Crystal record: TaV2Fe9 (P4/mmm)

The starting structure is that of TaNi9Al2 (P4/mmm), with Al replaced by V, and Ni replaced by Fe.

Method
VASP relaxed the atoms and the lattice in PBE, with PBE PAW potentials (V_pv, Fe_pv, Ta_pv), a 520 eV cutoff, Gaussian smearing of 0.1 eV and 7×7×3 k-points along the computed cell's own vectors. The spins are collinear and spin–orbit coupling is left out, so no moment has an orbital part. An atom's moment is the part within a sphere round it, so the atoms' moments needn't add up to the cell's. In a test, such moments on V to Ni lay typically 0.2 to 0.4 μB from measured ordered moments. In a test, a search of spin orders like the one below ended with antiparallel spins for three in four known antiferromagnets, and with parallel ones for seven in eight ferromagnets.

Computing times, on virtual CPUs of a shared server
Method | k-points | Work | Runs | Total CPU time
PBE (VASP) | 7×7×3 | 1 cell of 12 atoms, relaxed | 5 | 3.7 h
A total includes any relaxation, mostly from another method's geometry, and further runs for band edges, spin states, other properties or references, whose cells and meshes can differ.

The atoms moved far, or the cell changed much in shape, as it relaxed. So its bonds may not be those of the starting structure. The PBE formation energy is against the pure elements, each relaxed by the same method, and has no fitted corrections. In a test on known compounds, such values lay typically 0.05 eV per atom from measured enthalpies, and over 0.18 in one case of ten. It doesn't show whether the crystal is stable against other compounds.

Structure
The crystal is tetragonal (P4/mmm). Its 12-atom cell in fractional coordinates:
a, b, c = 3.996, 3.996, 9.069 Å; α, β, γ = 90°, 90°, 90°
V 0 0 0.3373
V 0 0 0.6627
Fe 0.5 0.5 0
Fe 0.5 0.5 0.3374
Fe 0.5 0.5 0.6626
Fe 0.5 0 0.1763
Fe 0.5 0 0.5
Fe 0.5 0 0.8237
Fe 0 0.5 0.1763
Fe 0 0.5 0.5
Fe 0 0.5 0.8237
Ta 0 0 0

Spin moments in μB, in the same order of atoms:
PBE: −0.98 −0.98 2.44 2.45 2.45 1.66 1.80 1.66 1.66 1.80 1.66 −0.46

Results
Net spin moment of the 12-atom cell: PBE gives 14.53 μB
Formation energy: PBE gives −0.115 eV/atom
Volume: PBE gives 12.07 Å³ per atom

In PBE the state given has antiparallel spins that don't cancel, and no gap or one of under 0.1 eV. Its spins started with sizes of 2.5 μB on V and 3 μB on Fe. The crystal was first relaxed from a start with parallel spins, and two other patterns of signs were then tried at that geometry. The first state is the one given. The nearest other had antiparallel spins that cancel, and lay 55 meV per atom of Fe or V above it. An order that wasn't tried may lie lower. The relaxation kept the symmetry of the atoms and their starting spins. Any distortions of under 0.02 Å were then averaged out.